Crystal record: Zr2TiVS8 (P-3m1)

The starting structure is that of ZrTiS4 (P-3m1), with 1/2 of the Ti replaced by V in one ordered arrangement.

We optimised the atoms and lattice with plane-wave r2SCAN+D3(BJ) in VASP, keeping the symmetry. We then ran the hybrid r2SCANh (VASP) on the result. For comparison we relaxed it with rev-vdW-DF2 (VASP).

Computing times, on virtual CPUs of a shared AMD EPYC server
Method | k-points | One run
r2SCAN+D3(BJ) (VASP) | 8×8×1 | not given
r2SCAN+D3(BJ) (GPAW) | 8×8×1 | 15 min on 8 CPUs
rev-vdW-DF2 (VASP) | 8×8×1 | not given
r2SCAN+D3(BJ)+SOC (VASP) | 8×8×1 | not given
SCAN (GPAW) | 8×8×1 | 10 min on 4 CPUs
r2SCANh (VASP) | 5×5×1 | not given
PBEsol+DMFT (w2dynamics) | 12×12×2 | not given
One run is the wall time to compute the 12-atom cell from scratch, at fixed geometry with those k-points, plus any analysis of its bands, orbitals and charges, which differs between methods. DMFT's k-points and times are for primitive cells, which can have fewer atoms, and one run covers its bands and all the iterations of its loop.

The formation energy's elemental references include the S8 molecule. r2SCANh is a global hybrid on r2SCAN. The spins were started parallel, and another order may lie lower. A review of the runs doubts the band gap from r2SCANh (VASP), as the k-points may have missed a band edge, or a crossing of bands. A review of the runs doubts the band gap from r2SCANh (VASP), as the k-mesh, or the interpolation on it, may be too coarse.

Trigonal, P-3m1 (No. 164), with a = 3.522 Å, c = 22.855 Å
S 2d (2/3, 1/3, 0.4407), 2d (2/3, 1/3, 0.1819), 2d (1/3, 2/3, 0.3139), 2d (1/3, 2/3, 0.0572)
Ti 1b (0, 0, 1/2)
V 1a (0, 0, 0)
Zr 2c (0, 0, 0.2479)

At 0 K, rev-vdW-DF2 finds it unstable, with imaginary vibration at the zone centre (down to 142i cm⁻¹).

Property | Method and value
Band gap (eV) | r2SCAN+D3(BJ) gives 0.00, r2SCANh gives 0.19, rev-vdW-DF2 gives 0.00
Formation energy (eV/atom) | r2SCAN+D3(BJ) gives −1.541, rev-vdW-DF2 gives −1.421
Spin moment per atom (μB) | r2SCAN+D3(BJ) gives 0.08, r2SCANh gives 0.08, rev-vdW-DF2 gives 0.08
Volume per atom (Å³) | r2SCAN+D3(BJ) gives 20.46, rev-vdW-DF2 gives 20.15

It has no band gap in r2SCAN+D3(BJ). BEEF-vdW in the program VASP disagrees on the volume per atom, giving 22.54 Å³. Local-orbital LDA in the program SIESTA disagrees on the volume per atom, giving 18.55 Å³. The hybrid HSE06+D3(BJ) in the program VASP has no result, as it failed a test of convergence. Dynamical mean-field theory (PBEsol+DMFT in w2dynamics; U = 4.9 eV and J = 0.64 eV on V d; a static U of 3 eV on S p) describes the paramagnet at 600 K. Such results depend on U and J, and some true Mott insulators stay metals. The paramagnet is a metal whose quasiparticles are damped, so its mass enhancement is rough. It has a mass enhancement of 1.8 and unscreened d moments of up to 0.9 μB.